Relaxed structures: RbKCl2F12

Biaxial strain was applied to RbKCl2F12 in the (11-20) plane. Positive strain is tensile. The atoms and the rest of the lattice relaxed, so that the only stress is the imposed one.

RbKCl2F12 (R-3), relaxed in HSE06 (VASP):
{"group": "R-3", "cell": {"a": 7.658, "c": 14.798}, "sites": [["Cl", "6c", 0, 0, 0.2551], ["F", "18f", 0.0801, 0.8666, 0.6742], ["F", "18f", 0.0807, 0.866, 0.1853], ["K", "3b", 0, 0, 0.5], ["Rb", "3a", 0, 0, 0]]}

RbKCl2F12 (R-3), relaxed in PBEsol (VASP):
{"group": "R-3", "cell": {"a": 7.571, "c": 14.532}, "sites": [["Cl", "6c", 0, 0, 0.2545], ["F", "18f", 0.0743, 0.857, 0.6723], ["F", "18f", 0.075, 0.8563, 0.1823], ["K", "3b", 0, 0, 0.5], ["Rb", "3a", 0, 0, 0]]}

RbKCl2F12 (R-3), -2% biaxial strain in the (11-20) plane, relaxed in HSE06 (VASP):
{"group": "P-1", "cell": {"a": 6.488, "b": 6.562, "c": 6.572, "alpha": 72.44, "beta": 70.69, "gamma": 70.82}, "sites": [["Cl", "2i", 0.2528, 0.2561, 0.2551], ["F", "2i", 0.0398, 0.7351, 0.6769], ["F", "2i", 0.1883, 0.5406, 0.2527], ["F", "2i", 0.2498, 0.1928, 0.5386], ["F", "2i", 0.2609, 0.32, 0.9725], ["F", "2i", 0.3224, 0.972, 0.256], ["F", "2i", 0.459, 0.7514, 0.813], ["K", "1h", 0.5, 0.5, 0.5], ["Rb", "1a", 0, 0, 0]]}

RbKCl2F12 (R-3), -2% biaxial strain in the (11-20) plane, relaxed in PBEsol (VASP):
{"group": "P-1", "cell": {"a": 6.393, "b": 6.457, "c": 6.473, "alpha": 72.67, "beta": 71.06, "gamma": 71.21}, "sites": [["Cl", "2i", 0.2533, 0.255, 0.2545], ["F", "2i", 0.0435, 0.7455, 0.6698], ["F", "2i", 0.1794, 0.5459, 0.2613], ["F", "2i", 0.2519, 0.3266, 0.9649], ["F", "2i", 0.2572, 0.1847, 0.5438], ["F", "2i", 0.3297, 0.9636, 0.2486], ["F", "2i", 0.4511, 0.7427, 0.8197], ["K", "1h", 0.5, 0.5, 0.5], ["Rb", "1a", 0, 0, 0]]}

RbKCl2F12 (R-3), -2% biaxial strain in the (11-20) plane, relaxed in r2SCAN (VASP):
{"group": "P-1", "cell": {"a": 6.325, "b": 6.381, "c": 6.405, "alpha": 71.99, "beta": 70.45, "gamma": 70.56}, "sites": [["Cl", "2i", 0.2526, 0.2545, 0.2538], ["F", "2i", 0.0465, 0.7575, 0.6584], ["F", "2i", 0.1664, 0.5469, 0.2717], ["F", "2i", 0.2407, 0.3388, 0.9618], ["F", "2i", 0.2681, 0.1729, 0.5437], ["F", "2i", 0.3429, 0.96, 0.2375], ["F", "2i", 0.4518, 0.7308, 0.8312], ["K", "1h", 0.5, 0.5, 0.5], ["Rb", "1a", 0, 0, 0]]}

RbKCl2F12 (R-3), -1% biaxial strain in the (11-20) plane, relaxed in HSE06 (VASP):
{"group": "P-1", "cell": {"a": 6.554, "b": 6.595, "c": 6.597, "alpha": 71.54, "beta": 70.59, "gamma": 70.68}, "sites": [["Cl", "2i", 0.254, 0.2557, 0.2553], ["F", "2i", 0.0348, 0.733, 0.6792], ["F", "2i", 0.1913, 0.5399, 0.2487], ["F", "2i", 0.2467, 0.1935, 0.5394], ["F", "2i", 0.2643, 0.3191, 0.9717], ["F", "2i", 0.3196, 0.9714, 0.2619], ["F", "2i", 0.4593, 0.7539, 0.8096], ["K", "1h", 0.5, 0.5, 0.5], ["Rb", "1a", 0, 0, 0]]}

RbKCl2F12 (R-3), +1% biaxial strain in the (11-20) plane, relaxed in HSE06 (VASP):
{"group": "P-1", "cell": {"a": 6.644, "b": 6.658, "c": 6.686, "alpha": 70.4, "beta": 70.4, "gamma": 69.64}, "sites": [["Cl", "2i", 0.254, 0.254, 0.2555], ["F", "2i", 0.0322, 0.6775, 0.7357], ["F", "2i", 0.1903, 0.2482, 0.5368], ["F", "2i", 0.2456, 0.537, 0.1897], ["F", "2i", 0.2658, 0.9693, 0.3219], ["F", "2i", 0.3207, 0.2615, 0.9744], ["F", "2i", 0.4621, 0.8123, 0.753], ["K", "1h", 0.5, 0.5, 0.5], ["Rb", "1a", 0, 0, 0]]}

RbKCl2F12 (R-3), +1% biaxial strain in the (11-20) plane, relaxed in PBEsol (VASP):
{"group": "P-1", "cell": {"a": 6.548, "b": 6.554, "c": 6.589, "alpha": 70.8, "beta": 70.81, "gamma": 69.98}, "sites": [["Cl", "2i", 0.2544, 0.2541, 0.255], ["F", "2i", 0.0372, 0.6724, 0.7423], ["F", "2i", 0.1846, 0.2539, 0.5425], ["F", "2i", 0.2511, 0.5443, 0.1851], ["F", "2i", 0.2595, 0.9633, 0.3262], ["F", "2i", 0.3258, 0.2558, 0.9673], ["F", "2i", 0.4547, 0.8176, 0.7464], ["K", "1h", 0.5, 0.5, 0.5], ["Rb", "1a", 0, 0, 0]]}

RbKCl2F12 (R-3), +1% biaxial strain in the (11-20) plane, relaxed in r2SCAN (VASP):
{"group": "P-1", "cell": {"a": 6.48, "b": 6.492, "c": 6.519, "alpha": 70.17, "beta": 70.2, "gamma": 69.46}, "sites": [["Cl", "2i", 0.2535, 0.2533, 0.2543], ["F", "2i", 0.0402, 0.6593, 0.756], ["F", "2i", 0.1704, 0.2661, 0.5426], ["F", "2i", 0.2457, 0.9607, 0.3391], ["F", "2i", 0.2643, 0.5434, 0.1718], ["F", "2i", 0.3396, 0.2428, 0.9641], ["F", "2i", 0.4553, 0.8313, 0.7333], ["K", "1h", 0.5, 0.5, 0.5], ["Rb", "1a", 0, 0, 0]]}

RbKCl2F12 (R-3), +2% biaxial strain in the (11-20) plane, relaxed in HSE06 (VASP):
{"group": "P-1", "cell": {"a": 6.67, "b": 6.692, "c": 6.752, "alpha": 70.28, "beta": 70.3, "gamma": 68.75}, "sites": [["Cl", "2i", 0.2539, 0.2541, 0.2572], ["F", "2i", 0.034, 0.6823, 0.7267], ["F", "2i", 0.1976, 0.2424, 0.537], ["F", "2i", 0.2369, 0.5384, 0.1957], ["F", "2i", 0.2756, 0.969, 0.3177], ["F", "2i", 0.3138, 0.2666, 0.9791], ["F", "2i", 0.4614, 0.8078, 0.7595], ["K", "1h", 0.5, 0.5, 0.5], ["Rb", "1a", 0, 0, 0]]}

RbKCl2F12 (R-3), +2% biaxial strain in the (11-20) plane, relaxed in PBEsol (VASP):
{"group": "P-1", "cell": {"a": 6.574, "b": 6.585, "c": 6.654, "alpha": 70.7, "beta": 70.69, "gamma": 69.07}, "sites": [["Cl", "2i", 0.2542, 0.2537, 0.2556], ["F", "2i", 0.038, 0.6709, 0.7416], ["F", "2i", 0.1845, 0.2546, 0.5399], ["F", "2i", 0.249, 0.5436, 0.1855], ["F", "2i", 0.2616, 0.9632, 0.3265], ["F", "2i", 0.3254, 0.2544, 0.971], ["F", "2i", 0.4544, 0.8199, 0.7462], ["K", "1h", 0.5, 0.5, 0.5], ["Rb", "1a", 0, 0, 0]]}

RbKCl2F12 (R-3), +2% biaxial strain in the (11-20) plane, relaxed in r2SCAN (VASP):
{"group": "P-1", "cell": {"a": 6.506, "b": 6.53, "c": 6.584, "alpha": 70.06, "beta": 70.1, "gamma": 68.62}, "sites": [["Cl", "2i", 0.2533, 0.253, 0.2549], ["F", "2i", 0.0411, 0.6584, 0.7549], ["F", "2i", 0.1706, 0.2655, 0.5407], ["F", "2i", 0.2483, 0.961, 0.3382], ["F", "2i", 0.2618, 0.5424, 0.1734], ["F", "2i", 0.339, 0.2426, 0.9677], ["F", "2i", 0.455, 0.8328, 0.7336], ["K", "1h", 0.5, 0.5, 0.5], ["Rb", "1a", 0, 0, 0]]}

RbKCl2F12 (R-3), +2% biaxial strain in the (11-20) plane, other dimensions held, relaxed in HSE06 (VASP):
{"group": "P-1", "cell": {"a": 6.709, "b": 6.709, "c": 6.752, "alpha": 70.38, "beta": 70.38, "gamma": 69.44}, "sites": [["Cl", "2i", 0.255, 0.2555, 0.2566], ["F", "2i", 0.028, 0.725, 0.6843], ["F", "2i", 0.1948, 0.5386, 0.241], ["F", "2i", 0.2414, 0.198, 0.5368], ["F", "2i", 0.2694, 0.3145, 0.9778], ["F", "2i", 0.3161, 0.9717, 0.2726], ["F", "2i", 0.4616, 0.7617, 0.8024], ["K", "1h", 0.5, 0.5, 0.5], ["Rb", "1a", 0, 0, 0]]}

RbKCl2F12 (R-3), +2% biaxial strain in the (11-20) plane, other dimensions held, relaxed in PBEsol (VASP):
{"group": "P-1", "cell": {"a": 6.611, "b": 6.611, "c": 6.654, "alpha": 70.79, "beta": 70.79, "gamma": 69.85}, "sites": [["Cl", "2i", 0.2542, 0.2545, 0.2553], ["F", "2i", 0.0348, 0.7376, 0.6756], ["F", "2i", 0.1848, 0.5437, 0.2514], ["F", "2i", 0.2522, 0.1872, 0.5406], ["F", "2i", 0.2576, 0.3233, 0.9701], ["F", "2i", 0.3252, 0.965, 0.2604], ["F", "2i", 0.4571, 0.7515, 0.8127], ["K", "1h", 0.5, 0.5, 0.5], ["Rb", "1a", 0, 0, 0]]}

RbKCl2F12 (R-3), +2% biaxial strain in the (11-20) plane, other dimensions held, relaxed in r2SCAN (VASP):
{"group": "P-1", "cell": {"a": 6.541, "b": 6.541, "c": 6.584, "alpha": 70.15, "beta": 70.15, "gamma": 69.22}, "sites": [["Cl", "2i", 0.2531, 0.2536, 0.2546], ["F", "2i", 0.038, 0.7519, 0.6629], ["F", "2i", 0.1698, 0.5434, 0.2645], ["F", "2i", 0.2443, 0.3372, 0.9669], ["F", "2i", 0.2642, 0.1726, 0.5408], ["F", "2i", 0.3392, 0.9616, 0.2463], ["F", "2i", 0.458, 0.7381, 0.826], ["K", "1h", 0.5, 0.5, 0.5], ["Rb", "1a", 0, 0, 0]]}
